Mg3Cd5Si4 (P-43m)

This crystal was built from Mg2Si (Fm-3m) by replacing 62.5% of the Mg by Cd in an ordered pattern.

Structure relaxed by r2SCAN in the program VASP. Relaxed separately: PBEsol (VASP), the machine-learned potential PET-OMAD-S and MS-PBEl (VASP).

Computing times, on virtual CPUs of a shared Intel Xeon server
Method | k-points | One run
r2SCAN (VASP) | 5×5×5 | 3.1 min on 1 CPU
PBEsol (VASP) | 5×5×5 | 64 s on 1 CPU
MS-PBEl (VASP) | 5×5×5 | 2.3 min on 1 CPU
SCAN (VASP) | 5×5×5 | 4.2 min on 1 CPU
HSE06 (VASP) | 6×6×6 | 13 min on 16 CPUs
HSEsol (VASP) | 3×3×3 | 5.3 min on 4 CPUs
PET-OMAD-S | n/a | under 1 s on 1 CPU
One run is the wall time to compute the 12-atom cell from scratch, at fixed geometry with those k-points, plus any analysis of its bands, orbitals and charges, which differs between methods. HSE06 (VASP) takes its exact exchange from every second k-point along each axis.

Optical values are for the mean permittivity over polarisations, from direct transitions, broadened by 0.1 eV or more, and lack excitons, local fields and phonons. They have a k-mesh of their own (8×8×8), which can leave them a few per cent off. Free electrons have Gaussian fillings of 0.2 eV here, and an assumed damping of 0.1 eV. In tests on known metals, the reflectance of orange or red light was typically 5 points off, but up to 30 in coloured ones such as copper and gold. In tests on known crystals, the index and extinction at 193 nm were typically 0.1 off, and at times 0.6. MS-PBEl is a meta-GGA “made simple”, meant for molecules on metals. The density of states is a broadened average over interpolated bands, and can be 20% or more from the value at the Fermi level itself.

Property | r2SCAN | PBEsol | PET-OMAD-S | MS-PBEl
Formation energy (eV/atom) | 0.037 | 0.043 | 0.035 | 0.102
Volume per atom (Å³) | 21.44 | 21.05 | 21.07 | 21.67
Reflectance at 589 nm (%) | 52.9 | 59.5 | n/a | 56.1
Refractive index at 589 nm | 5.37 | 5.22 | n/a | 5.41
Extinction coefficient at 193 nm | 2.07 | 1.96 | n/a | 2.02
Bulk modulus (GPa) | n/a | n/a | 61 | n/a
Density of states within 0.4 eV of E_F (states/eV per atom) | 0.12 | 0.16 | n/a | 0.14
Shear modulus (GPa) | n/a | n/a | 26 | n/a
Debye temperature from elasticity (K) | n/a | n/a | 276 | n/a

It has no band gap in r2SCAN. It has none in HSE06 either.

At 0 K, local-orbital PBEsol in the program SIESTA finds no imaginary vibration at the zone centre. In r2SCAN it is unstable against its elements.

The crystal is cubic, P-43m (No. 215), with a = 6.360 Å. Its sites are Cd 1a (0, 0, 0), 3c (0, 1/2, 1/2), 1b (1/2, 1/2, 1/2); Mg 3d (0, 0, 1/2); Si 4e (0.248, 0.248, 0.752).